Trigonal TiMoCN from first principles

This crystal was derived from CrMoCN (P-3m1; itself made from MoN by substitution) by replacing Cr by Ti.

Method
VASP relaxed the cell in PBEsol, with PBE PAW potentials (C, N, Ti_sv, Mo_sv), a 520 eV cutoff, Gaussian smearing of 0.1 eV. A copy was also relaxed with the machine-learned potential PET-OMat-S and r2SCAN (VASP).

Computing times, on virtual CPUs of a shared Intel Xeon server
Method | k-points | One run
PBEsol (VASP) | 16×16×4 | not given
r2SCAN (VASP) | 16×16×4 | not given
r2SCAN-L (VASP) | 16×16×4 | not given
HSE06 (VASP) | 9×9×2 | not given
PET-OMat-S | n/a | under 1 s on 1 CPU
PBEsol+DMFT (w2dynamics) | 16×16×4 | 28 min on 8 CPUs
One run is the wall time to compute the 8-atom cell from scratch, at fixed geometry with those k-points, plus any analysis of its bands, orbitals and charges, which differs between methods. DMFT's k-points and times are for primitive cells, which can have fewer atoms, and one run covers its bands and all the iterations of its loop.

A machine-learned potential finds that this structure, once disturbed, distorts and gains at least 5 meV per atom. The formation energy's elemental references include diamond-cubic C. The density of states is a broadened average over interpolated bands, and can be 20% or more from the value at the Fermi level itself. The spins were started parallel, and another order may lie lower.

Structure
The crystal is trigonal (P-3m1). Its primitive cell in POSCAR format:
TiMoCN
1.0
2.8907 0 0
-1.4453 2.5034 0
0 0 11.0904
C N Ti Mo
2 2 2 2
Direct
0.6667 0.3333 0.8759
0.3333 0.6667 0.1241
0.3333 0.6667 0.3752
0.6667 0.3333 0.6248
0 0 0.2514
0 0 0.7486
0 0 0.5
0 0 0

Stability
At 0 K, PET-OMat-S finds it unstable, with imaginary vibration in a supercell of 32 atoms (down to 184i cm⁻¹).

Properties
Formation energy (eV/atom): PBEsol gives −0.623, PET-OMat-S gives −0.571
Spin moment per atom (μB): PBEsol gives 0.19, r2SCAN gives 0.24
Volume per atom (Å³): PBEsol gives 10.03, PET-OMat-S gives 10.20, r2SCAN gives 10.28
Bulk modulus (GPa): PET-OMat-S gives 275
Density of states within 0.4 eV of E_F (states/eV per atom): PBEsol gives 0.62, r2SCAN gives 0.43

It has no band gap in PBEsol, and the states at the Fermi level are mainly Ti d and Mo d. Dynamical mean-field theory (PBEsol+DMFT in w2dynamics; U = 3.7 eV and J = 0.53 eV on Mo d; U = 4.6 eV and J = 0.57 eV on Ti d; a static U of 6 eV on N p) describes the paramagnet at 600 K. Such results depend on U and J, and some true Mott insulators stay metals. The paramagnet is a Fermi liquid. It has a mass enhancement of 1.2 and no large unscreened d moment.